Relaxed structures: Ta2O5

Biaxial strain was applied to Ta2O5 in the (010) plane. Positive strain is tensile. The atoms and the rest of the lattice relaxed, so that the only stress is the imposed one.

Ta2O5 (Cmmm), -0.5% biaxial strain in the (010) plane, relaxed in LDA (VASP):
{"group": "Cmmm", "cell": {"a": 3.802, "b": 12.99, "c": 3.829}, "sites": [["O", "2b", 0, 0.5, 0], ["O", "4i", 0, 0.1858, 0], ["O", "4j", 0, 0.3494, 0.5], ["Ta", "4i", 0, 0.3541, 0]]}

Ta2O5 (Cmmm), -1% biaxial strain in the (010) plane, relaxed in LDA (VASP):
{"group": "Cmmm", "cell": {"a": 3.783, "b": 13.032, "c": 3.81}, "sites": [["O", "2a", 0, 0, 0], ["O", "4i", 0, 0.3139, 0], ["O", "4j", 0, 0.1511, 0.5], ["Ta", "4i", 0, 0.1455, 0]]}

Ta2O5 (Cmmm), -1.5% biaxial strain in the (010) plane, relaxed in LDA (VASP):
{"group": "Cmmm", "cell": {"a": 3.764, "b": 13.074, "c": 3.791}, "sites": [["O", "2a", 0, 0, 0], ["O", "4i", 0, 0.3136, 0], ["O", "4j", 0, 0.1518, 0.5], ["Ta", "4i", 0, 0.1451, 0]]}

Ta2O5 (Cmmm), -1.5% biaxial strain in the (010) plane, other dimensions held, relaxed in LDA (VASP):
{"group": "Cmmm", "cell": {"a": 3.764, "b": 12.95, "c": 3.791}, "sites": [["O", "2a", 0, 0, 0], ["O", "4i", 0, 0.3142, 0], ["O", "4j", 0, 0.1526, 0.5], ["Ta", "4i", 0, 0.1456, 0]]}
